Relaxed structures: SrIn6Ga2

One point defect at a time was put into SrIn6Ga2: In-on-Sr antisite; H interstitial; C interstitial. The perfect cell has 36 atoms. Its lattice was held, and the atoms relaxed.

A neutral In-on-Sr antisite in SrIn6Ga2 (P4/mmm), 36-atom cell, relaxed in r2SCAN:
{"group": "I4/mmm", "cell": {"a": 9.131, "c": 22.085}, "sites": [["Ga", "16m", 0.2496, 0.2496, 0.4434], ["In", "2a", 0, 0, 0], ["In", "4d", 0, 0.5, 0.25], ["In", "4e", 0, 0, 0.239], ["In", "8f", 0.25, 0.25, 0.25], ["In", "16n", 0, 0.247, 0.3622], ["In", "16n", 0, 0.2512, 0.1333], ["Sr", "2b", 0, 0, 0.5], ["Sr", "4c", 0, 0.5, 0]]}

A neutral In-on-Sr antisite in SrIn6Ga2 (P4/mmm), 36-atom cell, relaxed in PBEsol:
{"group": "I4/mmm", "cell": {"a": 9.053, "c": 21.905}, "sites": [["Ga", "16m", 0.2489, 0.2489, 0.0568], ["In", "2a", 0, 0, 0], ["In", "4d", 0, 0.5, 0.25], ["In", "4e", 0, 0, 0.2455], ["In", "8f", 0.25, 0.25, 0.25], ["In", "16n", 0, 0.2479, 0.3628], ["In", "16n", 0, 0.2499, 0.1354], ["Sr", "2b", 0, 0, 0.5], ["Sr", "4c", 0, 0.5, 0]]}

A neutral H interstitial in SrIn6Ga2 (P4/mmm), 36-atom cell, relaxed in r2SCAN:
{"group": "I4mm", "cell": {"a": 9.131, "c": 22.085}, "sites": [["Ga", "8c", 0.2491, 0.2491, 0.5552], ["Ga", "8c", 0.25, 0.25, 0.4427], ["H", "2a", 0, 0, 0.1165], ["In", "2a", 0, 0, 0.2609], ["In", "2a", 0, 0, 0.7585], ["In", "4b", 0, 0.5, 0.2555], ["In", "8c", 0.2477, 0.2477, 0.2441], ["In", "8d", 0, 0.2426, 0.635], ["In", "8d", 0, 0.2498, 0.8642], ["In", "8d", 0, 0.252, 0.3642], ["In", "8d", 0, 0.2538, 0.1344], ["Sr", "2a", 0, 0, 0.003], ["Sr", "2a", 0, 0, 0.499], ["Sr", "4b", 0, 0.5, 0.4994]]}

A neutral H interstitial in SrIn6Ga2 (P4/mmm), 36-atom cell, relaxed in PBEsol:
{"group": "I4mm", "cell": {"a": 9.053, "c": 21.905}, "sites": [["Ga", "8c", 0.2487, 0.2487, 0.5558], ["Ga", "8c", 0.25, 0.25, 0.4428], ["H", "2a", 0, 0, 0.1162], ["In", "2a", 0, 0, 0.2547], ["In", "2a", 0, 0, 0.7547], ["In", "4b", 0, 0.5, 0.252], ["In", "8c", 0.2486, 0.2486, 0.2472], ["In", "8d", 0, 0.2445, 0.6363], ["In", "8d", 0, 0.2499, 0.8635], ["In", "8d", 0, 0.2509, 0.3632], ["In", "8d", 0, 0.254, 0.1352], ["Sr", "2a", 0, 0, 0.0028], ["Sr", "2a", 0, 0, 0.4995], ["Sr", "4b", 0, 0.5, 0.4994]]}

A neutral C interstitial in SrIn6Ga2 (P4/mmm), 36-atom cell, relaxed in r2SCAN:
{"group": "I4mm", "cell": {"a": 9.131, "c": 22.085}, "sites": [["C", "2a", 0, 0, 0.1722], ["Ga", "8c", 0.2458, 0.2458, 0.0544], ["Ga", "8c", 0.2483, 0.2483, 0.4421], ["In", "2a", 0, 0, 0.2736], ["In", "2a", 0, 0, 0.7261], ["In", "4b", 0, 0.5, 0.2419], ["In", "8c", 0.2377, 0.2377, 0.7517], ["In", "8d", 0, 0.2466, 0.8618], ["In", "8d", 0, 0.2468, 0.1356], ["In", "8d", 0, 0.253, 0.6294], ["In", "8d", 0, 0.2593, 0.3642], ["Sr", "2a", 0, 0, 0.5015], ["Sr", "2a", 0, 0, 0.9959], ["Sr", "4b", 0, 0.5, 0.4987]]}

A neutral C interstitial in SrIn6Ga2 (P4/mmm), 36-atom cell, relaxed in PBEsol:
{"group": "I4mm", "cell": {"a": 9.053, "c": 21.905}, "sites": [["C", "2a", 0, 0, 0.1679], ["Ga", "8c", 0.2488, 0.2488, 0.0542], ["Ga", "8c", 0.2495, 0.2495, 0.4412], ["In", "2a", 0, 0, 0.2701], ["In", "2a", 0, 0, 0.7418], ["In", "4b", 0, 0.5, 0.2463], ["In", "8c", 0.2452, 0.2452, 0.7485], ["In", "8d", 0, 0.2475, 0.8602], ["In", "8d", 0, 0.2492, 0.6335], ["In", "8d", 0, 0.2499, 0.134], ["In", "8d", 0, 0.2574, 0.3633], ["Sr", "2a", 0, 0, 0.5006], ["Sr", "2a", 0, 0, 0.9962], ["Sr", "4b", 0, 0.5, 0.4994]]}
